Orthorhombic BaTiTe2H2 from first principles

BaTiTe2H2 was modelled from BaTiSe2H2 (Pmm2; itself made from YSeH by substitution) by replacing Se by Te.

We optimised the atoms and lattice with plane-wave PBE in GPAW, keeping the symmetry. We then ran the hybrid HSE06 (VASP) and GLLB-SC (GPAW) on the result. For comparison we relaxed it with the machine-learned potential PET-OMat-S.

Computing times, on virtual CPUs of a shared server
Method | k-points | One run
PBE (GPAW) | 7×6×4 | 84 s on 2 CPUs
GLLB-SC (GPAW) | 7×6×4 | 86 s on 2 CPUs
HSE06 (VASP) | 4×4×2 | not given
PET-OMat-S | n/a | under 1 s on 1 CPU
One run is the wall time to compute the 6-atom cell from scratch, at fixed geometry with those k-points, plus any analysis of its bands, orbitals and charges, which differs between methods.

Spin-orbit coupling is left out of the properties listed below, though the crystal holds Te.

{"space_group": "Pmm2 (No. 25)", "abc_angstrom": [3.836, 4.192, 7.565], "angles": [90, 90, 90], "sites": [["H", "1a", 0, 0, 0.764], ["H", "1c", 0.5, 0, 0.1052], ["Ti", "1a", 0, 0, 0.0031], ["Te", "1d", 0.5, 0.5, 0.8572], ["Te", "1b", 0, 0.5, 0.2642], ["Ba", "1c", 0.5, 0, 0.5063]]}

At 0 K, PET-OMat-S finds no imaginary vibration in a supercell of 24 atoms.

Property | Method and value
Band gap (eV) | PBE gives 0.28, HSE06 gives 0.68, GLLB-SC gives 0.56
Formation energy (eV/atom) | PBE gives −0.643, PET-OMat-S gives −0.643
Volume per atom (Å³) | PBE gives 20.27, PET-OMat-S gives 20.48
Bulk modulus (GPa) | PET-OMat-S gives 54
Harmonic-mean hole mass (m_e) | GLLB-SC gives 0.36

The PBE gap is so narrow that the bands may be crossed or inverted.